Relaxed structures: Th2AlH4

One point defect at a time was put into Th2AlH4: H vacancy; Al vacancy. The perfect cell has 42 atoms. Its lattice was held, and the atoms relaxed.

Th2AlH4 (I4/mcm), relaxed in r2SCAN:
{"group": "I4/mcm", "cell": {"a": 7.643, "c": 6.504}, "sites": [["Al", "4a", 0, 0, 0.25], ["H", "16l", 0.1292, 0.3708, 0.3499], ["Th", "8h", 0.1647, 0.3353, 0]]}

Th2AlH4 (I4/mcm), relaxed in PBEsol:
{"group": "I4/mcm", "cell": {"a": 7.552, "c": 6.451}, "sites": [["Al", "4a", 0, 0, 0.25], ["H", "16l", 0.1292, 0.3708, 0.3515], ["Th", "8h", 0.1643, 0.3357, 0]]}

A neutral H vacancy in Th2AlH4 (I4/mcm), 42-atom cell, relaxed in r2SCAN:
41
Lattice="0 7.6435 0 7.6435 0 0 -3.8217 -3.8217 -9.7556" pbc="T T T"
Th 1.27 2.552 -9.752
Th -1.253 -2.569 -9.74
H 0.98 -2.837 -8.768
H -2.833 -0.988 -8.775
H 2.851 0.971 -8.788
H -0.985 2.842 -8.768
Al 0.015 0.041 -8.103
Al 3.781 3.807 -8.103
H -0.971 -2.851 -7.47
H 2.844 -1.005 -7.483
H -2.817 0.978 -7.483
Th 1.243 -2.538 -6.496
Th 5.082 -1.26 -6.497
Th 2.597 1.224 -6.512
Th -1.283 2.579 -6.496
H 0.986 2.836 -5.694
H 2.832 -1.021 -5.516
H 4.843 0.99 -5.516
H -0.99 4.812 -5.526
Al -0.001 0.01 -4.878
Al 3.812 3.823 -4.878
H 4.792 -0.97 -4.226
H 2.83 0.991 -4.229
H -0.987 2.845 -4.226
H 0.977 4.808 -4.226
Th 1.262 2.56 -3.27
Th 2.559 -1.262 -3.236
Th 5.084 1.263 -3.236
Th -1.268 5.089 -3.244
H 2.823 0.999 -2.266
H 6.658 2.837 -2.28
H 0.984 4.807 -2.28
H 4.793 6.672 -2.269
Al 0.001 0.002 -1.628
Al 3.82 3.821 -1.628
H 4.807 0.981 -0.964
H 0.993 2.829 -0.99
H 6.648 4.817 -0.979
H 2.841 6.658 -0.964
Th 6.388 2.562 -0.008
Th 1.26 5.077 -0.008

A neutral H vacancy in Th2AlH4 (I4/mcm), 42-atom cell, relaxed in PBEsol:
41
Lattice="0 7.5519 0 7.5519 0 0 -3.776 -3.776 -9.676" pbc="T T T"
Th -1.237 -2.539 -9.663
Th 1.249 2.527 -9.662
H 0.971 -2.798 -8.709
H -2.802 -0.974 -8.714
H 2.813 0.963 -8.725
H -0.978 2.805 -8.709
Al 0.011 0.031 -8.043
Al 3.745 3.765 -8.043
H -0.962 -2.814 -7.403
H 2.808 -0.998 -7.414
H -2.778 0.968 -7.414
Th 2.572 1.204 -6.462
Th 5.017 -1.241 -6.446
Th -1.258 2.552 -6.444
Th 1.224 5.034 -6.444
H 0.984 2.792 -5.621
H 2.798 -1.01 -5.484
H 4.786 0.978 -5.484
H -0.978 4.754 -5.489
Al -0.002 0.008 -4.841
Al 3.768 3.778 -4.841
H 4.735 -0.959 -4.181
H 2.799 0.977 -4.188
H -0.981 2.812 -4.182
H 0.964 4.757 -4.182
Th 2.531 -1.242 -3.212
Th 5.018 1.245 -3.212
Th 1.241 2.535 -3.246
Th -1.252 5.028 -3.215
H 2.791 0.985 -2.26
H 6.58 2.806 -2.272
H 0.97 4.748 -2.272
H 4.734 6.594 -2.252
Al 0 0.003 -1.612
Al 3.773 3.776 -1.612
H 0.98 2.796 -0.973
H 6.57 4.758 -0.956
H 4.75 0.967 -0.947
H 2.809 6.577 -0.947
Th 6.314 2.535 -0.008
Th 1.241 5.014 -0.008

A neutral Al vacancy in Th2AlH4 (I4/mcm), 42-atom cell, relaxed in r2SCAN:
{"group": "I422", "cell": {"a": 7.643, "c": 19.511}, "sites": [["Al", "2a", 0, 0, 0], ["Al", "4e", 0, 0, 0.1706], ["Al", "4e", 0, 0, 0.3308], ["H", "16k", 0.124, 0.3536, 0.5322], ["H", "16k", 0.1274, 0.3724, 0.633], ["H", "16k", 0.1281, 0.3689, 0.2007], ["Th", "8j", 0.1646, 0.3354, 0.75], ["Th", "16k", 0.1584, 0.3292, 0.0857]]}

A neutral Al vacancy in Th2AlH4 (I4/mcm), 42-atom cell, relaxed in PBEsol:
{"group": "I422", "cell": {"a": 7.552, "c": 19.352}, "sites": [["Al", "2a", 0, 0, 0], ["Al", "4e", 0, 0, 0.1695], ["Al", "4e", 0, 0, 0.3305], ["H", "16k", 0.1252, 0.3605, 0.5332], ["H", "16k", 0.1273, 0.3722, 0.6327], ["H", "16k", 0.1289, 0.3693, 0.2011], ["Th", "8j", 0.164, 0.336, 0.75], ["Th", "16k", 0.1598, 0.3317, 0.0852]]}
